Crystal record: BaCaZr2O6 (Amm2)

BaCaZr2O6 was modelled from BaSrZr2O6 (Amm2; itself made from BaTiO3 by substitution) by rearranging the Sr and Ba atoms into a pattern of space group P4/mmm, then replacing Sr by Ca, then relaxing it anew from a structure of space group Amm2.

Structure relaxed by PBEsol in the program VASP. Also run on that structure: the hybrid HSE06@PBE (GPAW). Relaxed separately: the machine-learned potential SevenNet-0.

Computing times, on virtual CPUs of a shared server
Method | k-points | One run
PBEsol (VASP) | 3×5×5 | not given
r2SCAN (Quantum ESPRESSO) | 3×5×5 | 6.8 min on 4 CPUs
HSE06@PBE (GPAW) | 2×3×3 | not given
SevenNet-0 | n/a | under 1 s on 1 CPU
One run is the wall time to compute the 10-atom cell from scratch, at fixed geometry with those k-points, plus any analysis of its bands, orbitals and charges, which differs between methods.

A machine-learned potential finds that this structure, once disturbed, distorts and gains at least 26 meV per atom. The HSE06@PBE k-mesh misses a band edge, which was reached by a step of 0.24 eV along the PBEsol bands. In PBEsol, the conduction edge lies off the points of symmetry and was only roughly located, which at times puts the electron mass 10% or more off.

The crystal is orthorhombic (Amm2). Its primitive cell in extended XYZ format, in Å:
10
Lattice="8.2654 0 0 0 2.9198 2.9757 0 -2.9198 2.9757" pbc="T T T"
O 1.995 1.536 4.329
O 1.995 -1.536 4.329
O 0 0 2.772
O 6.27 1.536 4.329
O 6.27 -1.536 4.329
O 4.133 0 2.906
Ca 0 0 0.484
Zr 2.033 0 2.999
Zr 6.232 0 2.999
Ba 4.133 0 0.04

Ca has 5 O at 2.29 to 2.58 Å; Zr has 6 O at 2.03 to 2.15 Å.

At 0 K, PBEsol finds it unstable, with imaginary vibration at the zone centre (down to 96i cm⁻¹).

Property | PBEsol | HSE06@PBE | SevenNet-0
Band gap (eV) | 3.32 | 5.27 | n/a
Formation energy (eV/atom) | −3.334 | n/a | −3.202
Volume per atom (Å³) | 14.36 | n/a | 15.05
Harmonic-mean electron mass (m_e) | 0.735 | n/a | n/a
Highest TO phonon at Γ (cm⁻¹) | 767 | n/a | 751

In PBEsol the gap is indirect; the valence edge is mainly O p; the conduction edge is mainly Zr d.